Ca6MoW3O18 (R3)

Ca6MoW3O18 was modelled from Ba3W2O9 (R-3c) by replacing 25% of the W by Mo in an ordered pattern, then replacing Ba by Ca.

Method
The geometry is from r2SCAN (VASP, 520 eV cutoff) under symmetry constraints. Single-point runs followed with the hybrid HSE06 (VASP). Values from PBEsol (VASP) follow a separate relaxation.

Computing times, on virtual CPUs of a shared AMD EPYC server
Method | k-points | One run
r2SCAN (VASP) | 3×3×3 | not given
r2SCAN (GPAW) | 3×3×3 | 29 min on 8 CPUs
PBEsol (VASP) | 3×3×3 | not given
MS0 (VASP) | 3×3×3 | not given
HSE06 (VASP) | 2×2×2 | not given
HSE06+BSE (VASP) | 3×3×3 | not given
One run is the wall time to compute the 28-atom cell from scratch, at fixed geometry with those k-points, plus any analysis of its bands, orbitals and charges, which differs between methods. The time of a method with +BSE in its name includes its semilocal bands and screening, but not the run whose gap it borrows.

An atom moved by 1.0 Å as the cell relaxed, so its bonds may not be those that it was built with. Spin-orbit coupling is left out of the properties listed below, though the crystal holds W.

Structure
data_Ca6MoW3O18
_symmetry_space_group_name_H-M 'R3'
_symmetry_Int_Tables_number 146
_cell_length_a 9.66
_cell_length_b 9.66
_cell_length_c 14.677
_cell_angle_alpha 90
_cell_angle_beta 90
_cell_angle_gamma 120
loop_
_atom_site_label
_atom_site_fract_x
_atom_site_fract_y
_atom_site_fract_z
O1 0.0846 0.178 0.2321
O2 0.5737 0.1558 0.0658
O3 0.1922 0.1029 0.0757
O4 0.4737 0.246 0.223
O5 0.1929 0.0956 0.3885
O6 0.0947 0.193 0.5756
Ca1 0.3482 0.0166 0.3146
Ca2 0.3321 0.35 0.1495
Mo1 0 0 0.1292
W1 0 0 0.8332
W2 0 0 0.3297
W3 0 0 0.6333

Stability
At 0 K, the machine-learned potential MACE-MPA-0 finds no imaginary vibration at the zone centre.

Properties
Property | Method and value
Band gap (eV) | r2SCAN gives 3.40, HSE06 gives 4.58, PBEsol gives 3.07
Formation energy (eV/atom) | r2SCAN gives −2.889, PBEsol gives −2.737
Volume per atom (Å³) | r2SCAN gives 14.12, PBEsol gives 13.92

In r2SCAN the gap is nearly direct; the valence edge is mainly O p; the conduction edge is mainly Mo d. mBJ in the program VASP has no result, as it failed a test of convergence. Excitons were added by the Bethe-Salpeter equation (HSE06+BSE, in VASP), on r2SCAN bands moved rigidly to the gap of HSE06. In tests, such excitons' binding energies lay 10 to 90% above those of published calculations. The ions are held still. In a polar crystal their screening weakens the real binding, at times severalfold if it is well under 1 eV. The equation's k-mesh and limited bands can put its refractive index 5% off, or 10% near the absorption edge. HSE06's gap is often 1 to 3 eV too narrow in a wide-gap crystal, and about 1 eV in a thin film, which puts the excitons too low by as much, and an index up to 15% too high. In HSE06+BSE, the lowest direct exciton's binding energy is 1.94 eV, the lowest bright exciton's energy is 3.69 eV and the mean refractive index at 589 nm is 2.00. The binding energy counts from the smallest direct gap, and that exciton is dark or weak.